Relaxed structures: Ge7S2Te5

One point defect at a time was put into Ge7S2Te5: Ge vacancy (site 1 of 7); S-on-Te antisite (site 1 of 5). The perfect cell has 56 atoms. Its lattice was held, and the atoms relaxed.

Ge7S2Te5 (Cm), relaxed in r2SCAN:
{"group": "Cm", "cell": {"a": 7.767, "b": 4.088, "c": 23.44, "beta": 99.31}, "sites": [["Ge", "2a", 0.0149, 0, 0.0048], ["Ge", "2a", 0.084, 0.5, 0.8544], ["Ge", "2a", 0.1579, 0, 0.7035], ["Ge", "2a", 0.2315, 0.5, 0.5798], ["Ge", "2a", 0.3001, 0, 0.4297], ["Ge", "2a", 0.3738, 0.5, 0.2787], ["Ge", "2a", 0.447, 0, 0.155], ["S", "2a", 0.0796, 0, 0.2107], ["S", "2a", 0.3642, 0, 0.6356], ["Te", "2a", 0.0325, 0.5, 0.3502], ["Te", "2a", 0.178, 0.5, 0.0756], ["Te", "2a", 0.2472, 0, 0.9252], ["Te", "2a", 0.3163, 0.5, 0.7751], ["Te", "2a", 0.4629, 0.5, 0.5006]]}

Ge7S2Te5 (Cm), relaxed in PBEsol:
{"group": "Cm", "cell": {"a": 7.268, "b": 4.066, "c": 23.159, "beta": 97.1}, "sites": [["Ge", "2a", 0.0008, 0, 0.0044], ["Ge", "2a", 0.0578, 0.5, 0.7012], ["Ge", "2a", 0.1397, 0, 0.4288], ["Ge", "2a", 0.2139, 0.5, 0.1558], ["Ge", "2a", 0.2825, 0, 0.8531], ["Ge", "2a", 0.3544, 0.5, 0.5804], ["Ge", "2a", 0.4156, 0, 0.2768], ["S", "2a", 0.1149, 0, 0.2123], ["S", "2a", 0.2561, 0, 0.6372], ["Te", "2a", 0.0288, 0.5, 0.5016], ["Te", "2a", 0.1711, 0.5, 0.9258], ["Te", "2a", 0.3115, 0.5, 0.3501], ["Te", "2a", 0.3882, 0, 0.0769], ["Te", "2a", 0.4537, 0.5, 0.7747]]}

A neutral Ge vacancy (site 1 of 7) in Ge7S2Te5 (Cm), 56-atom cell, relaxed in r2SCAN:
55
Lattice="0 -8.1764 0 -7.7673 -4.0882 0.0463 -3.9286 0 -23.1084" pbc="T T T"
Te -5.607 -6.138 -21.384
Te -5.607 -2.039 -21.384
Te -9.448 -8.176 -21.317
Te -9.467 -4.088 -21.349
Ge -6.764 -8.176 -19.865
Ge -6.591 -4.088 -19.769
Ge -10.421 -10.187 -19.719
Ge -10.421 -6.166 -19.719
Te -4.47 -8.176 -17.896
Te -4.47 -4.088 -17.908
Te -8.338 -10.232 -17.844
Te -8.338 -6.121 -17.844
Ge -5.395 -6.157 -16.267
Ge -5.395 -2.019 -16.267
Ge -9.27 -8.176 -16.21
Ge -9.352 -4.088 -16.236
S -7.409 -8.176 -14.666
S -3.535 -6.133 -14.679
S -7.444 -4.088 -14.659
S -3.535 -2.044 -14.679
Ge -8.249 -10.244 -13.365
Ge -4.355 -8.176 -13.372
Ge -8.249 -6.109 -13.365
Ge -4.376 -4.088 -13.397
Te -2.236 -8.176 -11.56
Te -2.26 -4.088 -11.587
Te -6.149 -10.224 -11.538
Te -6.149 -6.129 -11.538
Ge -7.193 -8.176 -9.893
Ge -3.222 -6.117 -9.901
Ge -3.222 -2.059 -9.901
Ge -7.099 -4.088 -9.849
Te -5.033 -8.176 -8.135
Te -8.891 -10.219 -8.045
Te -8.891 -6.134 -8.045
Te -4.952 -4.088 -8.036
Ge -5.844 -10.178 -6.362
Ge -2.27 -8.176 -6.394
Ge -5.844 -6.175 -6.362
Ge -2.021 -4.088 -6.431
S -3.933 -6.341 -4.934
S -3.933 -1.835 -4.934
S -7.934 -8.176 -4.841
S -8.142 -4.088 -4.836
Ge -4.793 -8.176 -3.627
Ge -1.025 -6.147 -3.555
Ge -1.025 -2.03 -3.555
Ge -5.279 -4.088 -3.243
Te -6.641 -10.228 -1.754
Te -6.641 -6.124 -1.754
Te -2.754 -8.176 -1.697
Te -2.933 -4.088 -1.712
Ge -7.625 -4.088 -0.181
Ge -3.814 -6.139 -0.067
Ge -3.814 -2.038 -0.067

A neutral Ge vacancy (site 1 of 7) in Ge7S2Te5 (Cm), 56-atom cell, relaxed in PBEsol:
55
Lattice="0 -8.1328 0 -7.2673 -4.0664 -0.0963 -4.0996 0 -23.0374" pbc="T T T"
Te -9.255 -8.133 -21.448
Te -5.545 -6.107 -21.377
Te -9.201 -4.066 -21.402
Te -5.545 -2.026 -21.377
Ge -6.764 -8.133 -19.885
Ge -10.22 -10.134 -19.753
Ge -10.22 -6.132 -19.753
Ge -6.583 -4.066 -19.745
Te -8.09 -10.176 -17.918
Te -4.492 -8.133 -17.91
Te -8.09 -6.09 -17.918
Te -4.466 -4.066 -17.873
Ge -9.05 -8.133 -16.261
Ge -9.158 -4.066 -16.28
Ge -5.446 -6.136 -16.223
Ge -5.446 -1.996 -16.223
S -7.076 -8.133 -14.754
S -7.114 -4.066 -14.753
S -3.492 -6.118 -14.701
S -3.492 -2.015 -14.701
Ge -7.997 -10.193 -13.45
Ge -7.997 -6.073 -13.45
Ge -4.384 -8.133 -13.371
Ge -4.411 -4.066 -13.401
Te -5.903 -10.171 -11.607
Te -2.252 -8.133 -11.562
Te -5.903 -6.095 -11.607
Te -2.268 -4.066 -11.597
Ge -6.99 -8.133 -9.916
Ge -3.273 -6.079 -9.885
Ge -6.911 -4.066 -9.895
Ge -3.273 -2.054 -9.885
Te -8.427 -10.16 -8.158
Te -4.801 -8.133 -8.164
Te -8.427 -6.106 -8.158
Te -4.765 -4.066 -8.096
Ge -5.719 -10.122 -6.406
Ge -5.719 -6.143 -6.406
Ge -2.072 -4.066 -6.35
Ge -2.284 -8.133 -6.306
S -7.353 -8.133 -4.979
S -3.742 -6.268 -4.967
S -7.512 -4.066 -4.977
S -3.742 -1.864 -4.967
Ge -4.666 -8.133 -3.634
Ge -1.038 -6.119 -3.545
Ge -1.038 -2.014 -3.545
Ge -4.951 -4.066 -3.367
Te -6.203 -10.143 -1.823
Te -2.554 -8.133 -1.779
Te -6.203 -6.123 -1.823
Te -2.623 -4.066 -1.799
Ge -7.215 -4.066 -0.252
Ge -3.609 -6.084 -0.124
Ge -3.609 -2.049 -0.124

A neutral S-on-Te antisite (site 1 of 5) in Ge7S2Te5 (Cm), 56-atom cell, relaxed in r2SCAN:
56
Lattice="0 -8.1764 0 -7.7673 -4.0882 0.0463 -3.9286 0 -23.1084" pbc="T T T"
Te -9.475 -8.176 -21.356
Te -5.609 -6.154 -21.429
Te -9.479 -4.088 -21.409
Te -5.609 -2.022 -21.429
Ge -6.576 -8.176 -19.761
Ge -6.578 -4.088 -19.789
Ge -10.477 -10.235 -19.732
Ge -10.477 -6.118 -19.732
Te -8.353 -10.225 -17.908
Te -4.458 -8.176 -17.924
Te -8.353 -6.128 -17.908
Te -4.471 -4.088 -17.935
Ge -5.417 -6.131 -16.264
Ge -5.417 -2.045 -16.264
Ge -9.297 -8.176 -16.242
Ge -9.293 -4.088 -16.235
S -7.427 -8.176 -14.672
S -3.56 -6.132 -14.687
S -7.417 -4.088 -14.67
S -3.56 -2.045 -14.687
Ge -8.234 -10.221 -13.37
Ge -4.363 -8.176 -13.385
Ge -8.234 -6.132 -13.37
Ge -4.367 -4.088 -13.382
Te -2.241 -8.176 -11.561
Te -2.243 -4.088 -11.56
Te -6.139 -10.22 -11.529
Te -6.139 -6.133 -11.529
Ge -7.136 -8.176 -9.868
Ge -3.216 -6.132 -9.907
Ge -7.128 -4.088 -9.884
Ge -3.216 -2.044 -9.907
Te -8.875 -10.22 -8.028
Te -5.008 -8.176 -8.038
Te -8.875 -6.133 -8.028
Te -5.002 -4.088 -8.035
Ge -2.107 -8.176 -6.417
Ge -2.122 -4.088 -6.45
Ge -5.895 -10.218 -6.345
Ge -5.895 -6.135 -6.345
S -8.063 -8.176 -4.768
S -3.976 -6.134 -4.806
S -8.08 -4.088 -4.787
S -3.976 -2.042 -4.806
Ge -4.846 -4.088 -3.58
Ge -1.096 -6.09 -3.536
Ge -1.096 -2.086 -3.536
Ge -4.785 -8.176 -3.383
Te -6.669 -10.209 -1.725
Te -6.669 -6.144 -1.725
Te -2.818 -4.088 -1.713
S -3.055 -8.176 -1.649
Ge -3.819 -10.074 -0.195
Ge -3.819 -6.279 -0.195
Ge -7.661 -8.176 -0.085
Ge -7.662 -4.088 -0.081

A neutral S-on-Te antisite (site 1 of 5) in Ge7S2Te5 (Cm), 56-atom cell, relaxed in PBEsol:
56
Lattice="0 -8.1328 0 -7.2673 -4.0664 -0.0963 -4.0996 0 -23.0374" pbc="T T T"
Te -9.189 -4.066 -21.497
Te -9.212 -8.133 -21.413
Te -5.588 -6.109 -21.387
Te -5.588 -2.023 -21.387
Ge -10.252 -10.2 -19.798
Ge -10.252 -6.066 -19.798
Ge -6.613 -8.133 -19.719
Ge -6.605 -4.066 -19.723
Te -8.114 -10.168 -17.941
Te -4.472 -8.133 -17.885
Te -8.114 -6.097 -17.941
Te -4.467 -4.066 -17.889
Ge -9.097 -8.133 -16.261
Ge -9.09 -4.066 -16.256
Ge -5.461 -6.092 -16.212
Ge -5.461 -2.041 -16.212
S -7.114 -8.133 -14.742
S -3.48 -6.1 -14.698
S -7.102 -4.066 -14.747
S -3.48 -2.033 -14.698
Ge -7.997 -10.162 -13.447
Ge -4.374 -8.133 -13.402
Ge -7.997 -6.104 -13.447
Ge -4.371 -4.066 -13.393
Te -5.888 -10.166 -11.599
Te -5.888 -6.099 -11.599
Te -2.255 -8.133 -11.549
Te -2.252 -4.066 -11.545
Ge -6.927 -8.133 -9.925
Ge -3.278 -6.103 -9.882
Ge -6.936 -4.066 -9.942
Ge -3.278 -2.03 -9.882
Te -8.41 -10.164 -8.138
Te -4.795 -8.133 -8.077
Te -8.41 -6.102 -8.138
Te -4.8 -4.066 -8.08
Ge -5.75 -10.168 -6.392
Ge -2.146 -8.133 -6.369
Ge -5.75 -6.097 -6.392
Ge -2.179 -4.066 -6.381
S -7.507 -8.133 -4.914
S -3.728 -6.098 -4.887
S -7.489 -4.066 -4.941
S -3.728 -2.035 -4.887
Ge -1.122 -6.07 -3.561
Ge -4.673 -4.066 -3.642
Ge -1.122 -2.063 -3.561
Ge -4.538 -8.133 -3.452
Te -6.215 -10.162 -1.854
Te -6.215 -6.104 -1.854
S -2.734 -8.133 -1.754
Te -2.598 -4.066 -1.776
Ge -3.605 -10.001 -0.275
Ge -3.605 -6.264 -0.275
Ge -7.263 -8.133 -0.204
Ge -7.258 -4.066 -0.2
